Relaxed structures: MgAg3

Films of MgAg3 with (111) faces were cut to different thicknesses. Each has the bulk's composition, and bare surfaces. The in-plane lattice was held at the bulk's, and all atoms relaxed.

The (111) surface of MgAg3 (Pm-3m), 4.7 Å film, relaxed in r2SCAN (VASP):
8
Lattice="5.8249 0 0 -2.9124 5.0445 0 0 0 15.3558" pbc="T T F"
Ag 0 1.69 6.511
Mg 2.912 1.681 6.516
Ag -1.449 4.199 6.511
Ag 1.449 4.199 6.511
Ag 1.464 0.845 8.845
Ag 4.361 0.845 8.845
Mg 0 3.363 8.84
Ag 2.912 3.354 8.845

The (111) surface of MgAg3 (Pm-3m), 7.1 Å film, relaxed in r2SCAN (VASP):
12
Lattice="5.8249 0 0 -2.9124 5.0445 0 0 0 17.7115" pbc="T T F"
Mg 2.912 1.681 6.374
Ag 0 1.689 6.478
Ag -1.45 4.2 6.478
Ag 1.45 4.2 6.478
Ag 1.456 0.841 8.856
Ag 4.369 0.841 8.856
Mg 0 3.363 8.856
Ag 2.912 3.363 8.856
Ag -1.45 2.526 11.234
Ag 1.45 2.526 11.234
Ag 0 5.037 11.234
Mg 0 0 11.338

The (111) surface of MgAg3 (Pm-3m), 9.4 Å film, relaxed in r2SCAN (VASP):
16
Lattice="5.8249 0 0 -2.9124 5.0445 0 0 0 20.0673" pbc="T T F"
Mg 2.912 1.681 6.42
Ag 0 1.685 6.5
Ag -1.453 4.202 6.5
Ag 1.453 4.202 6.5
Mg 0 3.363 8.81
Ag 1.457 0.841 8.859
Ag 4.367 0.841 8.859
Ag 2.912 3.362 8.859
Ag 2.912 0.001 11.208
Ag 1.457 2.522 11.208
Ag 4.367 2.522 11.208
Mg 0 0 11.258
Ag 0 1.678 13.567
Mg 2.912 1.681 13.648
Ag -1.459 4.206 13.567
Ag 1.459 4.206 13.567
